Computed properties of IrMo7 (Fm-3m)

IrMo7 was modelled from IrCo7 (Fm-3m) by replacing Co by Mo.

How was it computed?
VASP relaxed the cell in r2SCAN, with PBE PAW potentials (Mo_sv, Ir), a 450 eV cutoff, Gaussian smearing of 0.1 eV. A copy was also relaxed with PBEsol (Quantum ESPRESSO) and the machine-learned potential SevenNet-0.

Computing times, on virtual CPUs of a shared AMD EPYC server
Method | k-points | One run
r2SCAN (VASP) | 9×9×9 | not given
r2SCAN (GPAW) | 9×9×9 | 31 min on 8 CPUs
PBEsol (Quantum ESPRESSO) | 9×9×9 | not given
SevenNet-0 | n/a | under 1 s on 1 CPU
PBEsol+DMFT (w2dynamics) | 12×12×12 | not given
One run is the wall time to compute the 8-atom cell from scratch, at fixed geometry with those k-points, plus any analysis of its bands, orbitals and charges, which differs between methods. DMFT's k-points and times are for primitive cells, which can have fewer atoms, and one run covers its bands and all the iterations of its loop.

A machine-learned potential finds that this structure, once disturbed, distorts and gains at least 166 meV per atom. The density of states is a broadened average over interpolated bands, and can be 20% or more from the value at the Fermi level itself.

Where are the atoms?
The crystal is cubic (Fm-3m). Its primitive cell in POSCAR format:
IrMo7
1.0
0 3.9646 3.9646
3.9646 0 3.9646
3.9646 3.9646 0
Mo Ir
7 1
Direct
0 0 0
0.5 0 0
0.5 0 0.5
0 0.5 0.5
0 0.5 0
0.5 0.5 0
0 0 0.5
0.5 0.5 0.5

What does the calculation predict?
Property | Method and value
Formation energy (eV/atom) | r2SCAN gives 0.250, PBEsol gives 0.216, SevenNet-0 gives −0.016
Volume per atom (Å³) | r2SCAN gives 15.58, PBEsol gives 15.21, SevenNet-0 gives 15.80
Density of states at E_F (states/eV per atom) | r2SCAN gives 1.04, PBEsol gives 1.05

It has no band gap in r2SCAN, and the states at the Fermi level are mainly Mo d. Dynamical mean-field theory (PBEsol+DMFT in w2dynamics; U = 3.2 eV and J = 0.53 eV on Mo d) describes the paramagnet at 600 K. Such results depend on U and J. The paramagnet is a Fermi liquid. It has a mass enhancement of 1.1 and no large unscreened d moment.

What is known of its stability?
At 0 K, SevenNet-0 finds it unstable against strain. In r2SCAN it is unstable against its elements.